MoPt3Si2 (P4/mmm)

This crystal was modelled from MoRu3Si2 (P4/mmm) by replacing Ru by Pt.

Method
VASP relaxed the cell in r2SCAN, with PBE PAW potentials (Si, Mo_sv, Pt), a 450 eV cutoff, Gaussian smearing of 0.1 eV. That geometry also served for the hybrid HSE06 (VASP). A copy was also relaxed with PBEsol (VASP) and the machine-learned potential SevenNet-l3i5.

Computing times, on virtual CPUs of a shared Intel Xeon server
Method | k-points | One run
r2SCAN (VASP) | 13×13×4 | 2.4 min on 2 CPUs
PBEsol (VASP) | 13×13×4 | 67 s on 1 CPU
r2SCAN+rVV10 (VASP) | 13×13×4 | 4 min on 1 CPU
r2SCAN-L (VASP) | 13×13×4 | 69 s on 2 CPUs
HSE06 (VASP) | 12×12×4 | 17 min on 16 CPUs
HSE12 (VASP) | 12×12×4 | 23 min on 16 CPUs
SevenNet-l3i5 | n/a | under 1 s on 1 CPU
One run is the wall time to compute the 6-atom cell from scratch, at fixed geometry with those k-points, plus any analysis of its bands, orbitals and charges, which differs between methods. HSE06 (VASP) takes its exact exchange from every second k-point along each axis. HSE12 (VASP) takes its exact exchange from every second k-point along each axis.

A machine-learned potential finds that this structure, once disturbed, distorts and gains at least 159 meV per atom. r2SCAN: This metal's shear constants change too much with the k-mesh or smearing to give. HSE06 tends to make a metal's bands too wide and its moments too large, so a GGA is often nearer to measurement. The density of states is a broadened average over interpolated bands, and can be 20% or more from the value at the Fermi level itself.

Structure
{"space_group": "P4/mmm (No. 123)", "abc_angstrom": [2.837, 2.837, 10.769], "angles": [90, 90, 90], "sites": [["Si", "2g", 0, 0, 0.3385], ["Mo", "1a", 0, 0, 0], ["Pt", "1d", 0.5, 0.5, 0.5], ["Pt", "2h", 0.5, 0.5, 0.187]]}

Properties
Property | Method and value
Formation energy (eV/atom) | r2SCAN gives −0.177, PBEsol gives −0.280, SevenNet-l3i5 gives −0.273
Volume per atom (Å³) | r2SCAN gives 14.45, PBEsol gives 14.28, SevenNet-l3i5 gives 14.71
Bulk modulus (GPa) | r2SCAN gives 238, PBEsol gives 239
Density of states at E_F (states/eV per atom) | r2SCAN gives 0.62, HSE06 gives 0.47, PBEsol gives 0.63

It has no band gap in r2SCAN, and the states at the Fermi level are mainly Pt d and Mo d. It has none in HSE06 or HSE12 either.

Stability
At 0 K, SevenNet-l3i5 finds it unstable against strain.